Ti8Nb (I4/mmm)

The starting structure is a calculated one from the Alexandria database (agm005548339).

We optimised the atoms and lattice with plane-wave r2SCAN in our DFT code, keeping the symmetry. We then ran the hybrid HSE06 (our DFT code) on the result. For comparison we relaxed it with PBEsol (our DFT code) and the machine-learned potential PET-OMAD-S.

Computing times, on virtual CPUs of a shared Intel Xeon server
Method | k-points | One run
r2SCAN (our DFT code) | 8×8×8 | 93 s on 1 CPU
r2SCAN (VASP) | 8×8×8 | not given
PBEsol (our DFT code) | 8×8×8 | 64 s on 1 CPU
r2SCAN (our DFT code, second run) | 8×8×8 | 85 s on 1 CPU
HSE06 (our DFT code) | 8×8×8 | 96 s on 12 CPUs
PET-OMAD-S | n/a | under 1 s on 1 CPU
One run is the wall time to compute the 9-atom cell from scratch, at fixed geometry with those k-points, plus any analysis of its bands, orbitals and charges, which differs between methods.

HSE06 tends to make a metal's bands too wide and its moments too large, so a GGA is often nearer to measurement. The density of states is a broadened average over interpolated bands, and can be 20% or more from the value at the Fermi level itself.

Property | Method and value
Formation energy (eV/atom) | r2SCAN gives 0.079, PBEsol gives 0.069, PET-OMAD-S gives 0.064
Volume per atom (Å³) | r2SCAN gives 17.42, PBEsol gives 16.78, PET-OMAD-S gives 16.72
Bulk modulus (GPa) | PBEsol gives 122
Density of states at E_F (states/eV per atom) | r2SCAN gives 1.52, HSE06 gives 1.05, PBEsol gives 1.60
Shear modulus (GPa) | PBEsol gives 28
Debye temperature from elasticity (K) | PBEsol gives 307
Highest phonon at Γ (cm⁻¹) | PBEsol gives 233, PET-OMAD-S gives 244

It has no band gap in r2SCAN, and the states at the Fermi level are mainly Ti d. It has none in HSE06 either.

At 0 K, PBEsol finds no imaginary vibration at the zone centre, though PET-OMAD-S finds almost no stiffness against one strain. In r2SCAN it is unstable against its elements.

The crystal is tetragonal (I4/mmm). Its primitive cell in extended XYZ format, in Å:
9
Lattice="-4.3855 4.3855 2.0379 4.3855 -4.3855 2.0379 4.3855 4.3855 -2.0379" pbc="T T T"
Ti 2.904 2.904 0
Ti 1.482 1.482 2.038
Ti 1.482 -1.482 2.038
Ti -1.482 1.482 2.038
Ti 2.947 0 0
Ti 5.824 0 0
Ti 0 2.947 0
Ti 0 5.824 0
Nb 0 0 0